Computed properties of Pb4Ge3Sn (Cmm2)

Pb4Ge3Sn was modelled from Si4Ge3Sn (Cmm2; itself made from Si by substitution) by replacing Si by Pb.

The geometry is from r2SCAN (VASP, 500 eV cutoff) under symmetry constraints. Single-point runs followed with TASK (VASP). Values from PBEsol (VASP) and the machine-learned potential MACE-MPA-0 follow a separate relaxation.

Computing times, on virtual CPUs of a shared Intel Xeon server
Method | k-points | One run
r2SCAN (VASP) | 6×6×6 | 3.9 min on 4 CPUs
PBEsol (VASP) | 6×6×6 | 3.5 min on 2 CPUs
LAK (VASP) | 6×6×6 | 7.1 min on 1 CPU
TASK (VASP) | 6×6×6 | 17 min on 4 CPUs
HSE06 (VASP) | 3×3×3 | 3.4 min on 16 CPUs
HSEsol (VASP) | 3×3×3 | 3.5 min on 16 CPUs
MACE-MPA-0 | n/a | under 1 s on 1 CPU
One run is the wall time to compute the 8-atom cell from scratch, at fixed geometry with those k-points, plus any analysis of its bands, orbitals and charges, which differs between methods.

A machine-learned potential finds that this structure, once disturbed, distorts and gains at least 7 meV per atom. Optical values are for the mean permittivity over polarisations, from direct transitions, broadened by 0.1 eV or more, and lack excitons, local fields and phonons. They have a k-mesh of their own (10×10×10), which can leave them a few per cent off. Free electrons have Gaussian fillings of 0.2 eV here, and an assumed damping of 0.1 eV. In tests on known metals, the reflectance of orange or red light was typically 5 points off, but up to 30 in coloured ones such as copper and gold. In tests on known crystals, the index and extinction at 193 nm were typically 0.1 off, and at times 0.6. TASK is a meta-GGA for band gaps, whose exchange depends strongly on the kinetic energy density, with LDA correlation. The density of states is a broadened average over interpolated bands, and can be 20% or more from the value at the Fermi level itself.

data_Pb4Ge3Sn
_symmetry_space_group_name_H-M 'Cmm2'
_symmetry_Int_Tables_number 35
_cell_length_a 8.716
_cell_length_b 9.175
_cell_length_c 6.696
_cell_angle_alpha 90
_cell_angle_beta 90
_cell_angle_gamma 90
loop_
_atom_site_label
_atom_site_fract_x
_atom_site_fract_y
_atom_site_fract_z
Pb1 0.25 0.25 0.4694
Pb2 0 0.2616 0.7733
Ge1 0.2582 0 0.2368
Ge2 0 0.5 0.0256
Sn1 0 0 0.0153

Property | r2SCAN | PBEsol | MACE-MPA-0 | TASK
Formation energy (eV/atom) | 0.204 | 0.258 | 0.220 | n/a
Volume per atom (Å³) | 33.47 | 32.99 | 34.01 | n/a
Reflectance at 589 nm (%) | 42.0 | 51.3 | n/a | 37.5
Refractive index at 589 nm | 3.67 | 4.20 | n/a | 3.15
Extinction coefficient at 193 nm | 1.93 | 1.86 | n/a | 2.07
Density of states at E_F (states/eV per atom) | 0.22 | 0.30 | n/a | 0.19

It has no band gap in r2SCAN.

At 0 K, MACE-MPA-0 finds a vibration that is very soft or unstable. In r2SCAN it is unstable against its elements.